Relaxed structures: MnFe6Co

One point defect at a time was put into MnFe6Co: Fe vacancy (next to 2 Co, 4 Fe and 2 Mn); Co vacancy. The perfect cell has 32 atoms. Its lattice was held, and the atoms relaxed.

MnFe6Co (I4/mmm), spin-polarized, relaxed in r2SCAN:
{"group": "I4/mmm", "cell": {"a": 5.753, "c": 5.764}, "sites": [["Co", "2a", 0, 0, 0], ["Fe", "4c", 0, 0.5, 0], ["Fe", "8f", 0.25, 0.25, 0.25], ["Mn", "2b", 0, 0, 0.5]]}

A neutral Fe vacancy (next to 2 Co, 4 Fe and 2 Mn) in MnFe6Co (I4/mmm), 32-atom cell, spin-polarized, relaxed in r2SCAN:
{"group": "C2/m", "cell": {"a": 14.109, "b": 8.135, "c": 8.135, "beta": 125.21}, "sites": [["Co", "4i", 0.1253, 0, 0.3722], ["Co", "4i", 0.1259, 0.5, 0.8754], ["Fe", "2b", 0, 0.5, 0], ["Fe", "2c", 0, 0, 0.5], ["Fe", "2d", 0, 0.5, 0.5], ["Fe", "4e", 0.25, 0.25, 0], ["Fe", "4f", 0.25, 0.25, 0.5], ["Fe", "4i", 0.2445, 0.5, 0.7412], ["Fe", "4i", 0.2471, 0, 0.7584], ["Fe", "8j", 0.001, 0.2574, 0.2592], ["Fe", "8j", 0.1196, 0.2431, 0.1228], ["Fe", "8j", 0.1262, 0.249, 0.6273], ["Mn", "4i", 0.1072, 0, 0.8908], ["Mn", "4i", 0.1281, 0.5, 0.3703]]}

A neutral Fe vacancy (next to 2 Co, 4 Fe and 2 Mn) in MnFe6Co (I4/mmm), 32-atom cell, spin-polarized, relaxed in PBEsol:
{"group": "C2/m", "cell": {"a": 13.702, "b": 7.882, "c": 7.882, "beta": 125.12}, "sites": [["Co", "4i", 0.1231, 0, 0.3701], ["Co", "4i", 0.1251, 0.5, 0.8749], ["Fe", "2b", 0, 0.5, 0], ["Fe", "2c", 0, 0, 0.5], ["Fe", "2d", 0, 0.5, 0.5], ["Fe", "4e", 0.25, 0.25, 0], ["Fe", "4f", 0.25, 0.25, 0.5], ["Fe", "4i", 0.2491, 0.5, 0.7468], ["Fe", "4i", 0.2498, 0, 0.7496], ["Fe", "8j", 0.0011, 0.251, 0.2521], ["Fe", "8j", 0.1223, 0.2445, 0.1221], ["Fe", "8j", 0.1254, 0.2493, 0.6258], ["Mn", "4i", 0.1205, 0, 0.8791], ["Mn", "4i", 0.1259, 0.5, 0.374]]}

A neutral Co vacancy in MnFe6Co (I4/mmm), 32-atom cell, spin-polarized, relaxed in r2SCAN:
{"group": "I4/mmm", "cell": {"a": 8.135, "c": 11.527}, "sites": [["Co", "2b", 0, 0, 0.5], ["Co", "4d", 0, 0.5, 0.25], ["Fe", "8f", 0.25, 0.25, 0.25], ["Fe", "8h", 0.245, 0.245, 0.5], ["Fe", "16n", 0, 0.2364, 0.1189], ["Fe", "16n", 0, 0.2541, 0.3733], ["Mn", "4c", 0, 0.5, 0], ["Mn", "4e", 0, 0, 0.259]]}

A neutral Co vacancy in MnFe6Co (I4/mmm), 32-atom cell, spin-polarized, relaxed in PBEsol:
{"group": "I4/mmm", "cell": {"a": 7.882, "c": 11.207}, "sites": [["Co", "2b", 0, 0, 0.5], ["Co", "4d", 0, 0.5, 0.25], ["Fe", "8f", 0.25, 0.25, 0.25], ["Fe", "8h", 0.2499, 0.2499, 0.5], ["Fe", "16n", 0, 0.2434, 0.122], ["Fe", "16n", 0, 0.2506, 0.3746], ["Mn", "4c", 0, 0.5, 0], ["Mn", "4e", 0, 0, 0.2504]]}
